Relaxed structures: BaSrCoWO6

One point defect at a time was put into BaSrCoWO6: Ba vacancy; Sr-on-Ba antisite; O interstitial. The perfect cell has 40 atoms. Its lattice was held, and the atoms relaxed.

BaSrCoWO6 (F-43m), spin-polarized, not the ground state, relaxed in r2SCAN:
{"group": "F-43m", "cell": {"a": 7.992}, "sites": [["Ba", "4a", 0, 0, 0], ["Co", "4d", 0.25, 0.25, 0.75], ["O", "24g", 0.0091, 0.25, 0.25], ["Sr", "4b", 0, 0, 0.5], ["W", "4c", 0.25, 0.25, 0.25]]}

BaSrCoWO6 (F-43m), spin-polarized, not the ground state, relaxed in PBEsol:
{"group": "F-43m", "cell": {"a": 7.936}, "sites": [["Ba", "4a", 0, 0, 0], ["Co", "4d", 0.25, 0.25, 0.75], ["O", "24g", 0.0074, 0.25, 0.25], ["Sr", "4b", 0, 0, 0.5], ["W", "4c", 0.25, 0.25, 0.25]]}

A neutral Ba vacancy in BaSrCoWO6 (F-43m), 40-atom cell, spin-polarized, not the ground state, relaxed in r2SCAN:
{"group": "P-43m", "cell": {"a": 7.992}, "sites": [["Ba", "3c", 0, 0.5, 0.5], ["Co", "4e", 0.2482, 0.2482, 0.7518], ["O", "12i", 0.0077, 0.2527, 0.2527], ["O", "12i", 0.2489, 0.2489, 0.4907], ["Sr", "1b", 0.5, 0.5, 0.5], ["Sr", "3d", 0, 0, 0.5], ["W", "4e", 0.2437, 0.2437, 0.2437]]}

A neutral Ba vacancy in BaSrCoWO6 (F-43m), 40-atom cell, spin-polarized, not the ground state, relaxed in PBEsol:
{"group": "P-43m", "cell": {"a": 7.936}, "sites": [["Ba", "3c", 0, 0.5, 0.5], ["Co", "4e", 0.2481, 0.2481, 0.7519], ["O", "12i", 0.0057, 0.2524, 0.2524], ["O", "12i", 0.2491, 0.2491, 0.492], ["Sr", "1b", 0.5, 0.5, 0.5], ["Sr", "3d", 0, 0, 0.5], ["W", "4e", 0.2438, 0.2438, 0.2438]]}

A neutral Sr-on-Ba antisite in BaSrCoWO6 (F-43m), 40-atom cell, spin-polarized, not the ground state, relaxed in r2SCAN:
40
Lattice="7.9922 0 0 0 -7.9922 0 0 0 -7.9922" pbc="T T T"
Sr 3.986 -7.987 -7.983
Sr 7.988 -7.989 -7.986
Ba 3.99 -3.994 -7.986
Sr 7.979 -3.992 -7.986
O 2.002 -6.066 -7.919
O 6.029 -2.043 -7.92
O 0.064 -5.878 -6.063
O 6.136 -0.068 -6.057
O 3.901 -6.118 -6.006
W 1.975 -6.007 -6.005
Co 5.991 -5.993 -5.99
O 2.093 -4.083 -6.007
O 7.918 -2.106 -6.031
Co 1.989 -1.992 -5.99
W 6.006 -1.98 -6.005
O 4.081 -1.86 -6.035
O 1.828 -7.919 -5.947
O 5.862 -3.902 -5.907
O 1.969 -5.971 -4.077
O 6.011 -1.92 -4.078
Ba 3.991 -7.99 -3.987
Sr 7.987 -7.989 -3.987
Sr 3.982 -3.991 -3.989
Ba 7.986 -3.994 -3.994
O 6.046 -6.068 -3.902
O 1.992 -2.031 -3.903
O 7.917 -6.144 -1.958
Co 1.99 -5.995 -1.99
W 6.003 -6.008 -1.975
O 4.081 -5.876 -2.043
O 6.108 -4.084 -2.009
O 3.901 -2.107 -2.009
W 1.977 -1.978 -1.976
Co 5.99 -1.992 -1.99
O 0.065 -1.837 -1.995
O 2.094 -0.066 -1.992
O 5.869 -7.919 -1.882
O 1.85 -3.902 -1.908
O 5.993 -5.956 -0.06
O 1.976 -1.923 -0.061

A neutral Sr-on-Ba antisite in BaSrCoWO6 (F-43m), 40-atom cell, spin-polarized, not the ground state, relaxed in PBEsol:
40
Lattice="7.9363 0 0 0 -7.9363 0 0 0 -7.9363" pbc="T T T"
Sr 3.96 -7.931 -7.927
Sr 7.932 -7.934 -7.931
O 1.99 -6.02 -7.881
Ba 3.962 -3.966 -7.93
Sr 7.926 -3.965 -7.932
O 5.986 -2.027 -7.882
O 3.893 -6.056 -5.959
W 1.963 -5.963 -5.96
O 0.045 -5.854 -6.016
O 2.061 -4.034 -5.967
O 7.881 -2.075 -5.984
W 5.963 -1.969 -5.961
O 4.034 -1.866 -5.988
O 6.073 -0.049 -6.012
O 1.835 -7.882 -5.906
Co 5.95 -5.953 -5.95
O 5.838 -3.896 -5.871
Co 1.974 -1.978 -5.95
Ba 3.962 -7.934 -3.959
Sr 7.933 -7.933 -3.96
O 1.955 -5.928 -4.029
Sr 3.958 -3.963 -3.962
Ba 7.93 -3.966 -3.965
O 5.967 -1.913 -4.031
O 6 -6.023 -3.893
O 1.981 -2.015 -3.895
Co 1.975 -5.954 -1.975
W 5.959 -5.965 -1.963
O 4.031 -5.846 -2.025
O 6.05 -4.036 -1.996
O 3.894 -2.079 -1.993
W 1.966 -1.965 -1.964
Co 5.95 -1.977 -1.974
O 0.046 -1.839 -1.982
O 2.067 -0.047 -1.981
O 5.838 -7.882 -1.874
O 7.879 -6.085 -1.945
O 1.851 -3.893 -1.899
O 5.948 -5.916 -0.043
O 1.963 -1.912 -0.043

A neutral O interstitial in BaSrCoWO6 (F-43m), 40-atom cell, spin-polarized, not the ground state, relaxed in r2SCAN:
41
Lattice="7.9922 0 0 0 -7.9922 0 0 0 -7.9922" pbc="T T T"
Sr 4.109 -7.725 -7.963
O 5.893 -2.039 -7.971
O 1.96 -6.015 -7.923
O 1.728 -2.015 -7.877
O 7.87 -2.037 -6.138
O 5.938 -0.067 -6.116
O 1.983 -7.919 -5.962
O 0.055 -6.025 -5.975
W 1.956 -6.005 -6
O 3.903 -6.002 -6.047
Co 5.999 -5.988 -6.029
O 1.972 -4.091 -5.986
O 5.967 -3.935 -5.977
W 5.951 -2 -6.048
O 4.057 -2.065 -5.885
Co 1.955 -2.021 -5.92
O 6.148 -1.878 -4.15
O 2.028 -5.963 -4.078
Sr 4.011 -4.096 -4.097
O 5.966 -6.032 -3.965
Ba 7.952 -3.99 -4.042
O 1.796 -1.971 -3.966
Ba 3.998 -0.005 -4.046
Sr 7.954 -0.025 -4.025
O 3.917 -2.169 -2.579
O 7.91 -6.057 -2.093
W 6.003 -5.993 -2.062
O 6.026 -4.089 -2.066
W 2 -1.998 -2.126
Co 5.929 -2.001 -2.082
O 5.912 -7.909 -1.985
Co 1.986 -5.993 -2.016
O 4.066 -5.965 -2.007
O 0.05 -1.985 -2.009
O 1.977 -0.098 -2.022
O 1.907 -3.889 -1.899
O 3.04 -1.826 -0.441
O 6.051 -5.94 -0.122
Sr 7.93 -3.957 -0.074
Ba 7.954 -7.973 -0.049
Ba 4.021 -4.091 -0.023

A neutral O interstitial in BaSrCoWO6 (F-43m), 40-atom cell, spin-polarized, not the ground state, relaxed in PBEsol:
41
Lattice="7.9363 0 0 0 -7.9363 0 0 0 -7.9363" pbc="T T T"
Sr 4.082 -7.667 -7.918
O 1.952 -5.977 -7.883
O 1.723 -1.989 -7.806
O 7.829 -2.031 -6.094
O 5.906 -0.055 -6.061
O 0.033 -5.958 -5.953
W 1.94 -5.961 -5.956
O 3.888 -5.971 -5.999
Co 5.96 -5.949 -5.981
W 5.9 -1.988 -6.015
O 1.939 -7.884 -5.91
O 1.972 -4.04 -5.94
O 5.914 -3.921 -5.948
Co 1.923 -2.001 -5.857
O 4.004 -2.039 -5.841
Sr 3.981 -4.043 -4.074
O 6.103 -1.888 -4.101
Ba 3.967 -7.928 -4.017
O 5.933 -5.99 -3.959
O 1.998 -5.922 -4.032
Ba 7.894 -3.961 -4.013
Sr 7.895 -0.03 -3.996
O 1.789 -1.971 -3.945
O 3.912 -2.138 -2.554
W 5.961 -5.951 -2.052
O 7.874 -6.003 -2.067
O 5.978 -4.037 -2.061
W 1.99 -1.985 -2.1
Co 5.906 -1.99 -2.083
O 5.881 -7.875 -1.978
Co 1.965 -5.958 -2.011
O 4.024 -5.926 -2.002
O 0.033 -1.962 -1.985
O 1.973 -0.076 -2.016
O 1.9 -3.881 -1.884
O 3.037 -1.822 -0.428
O 6.004 -5.903 -0.109
Sr 7.887 -3.958 -0.068
Ba 7.896 -7.924 -0.05
Ba 3.994 -4.076 -0.026
O 5.84 -2.017 -0.001
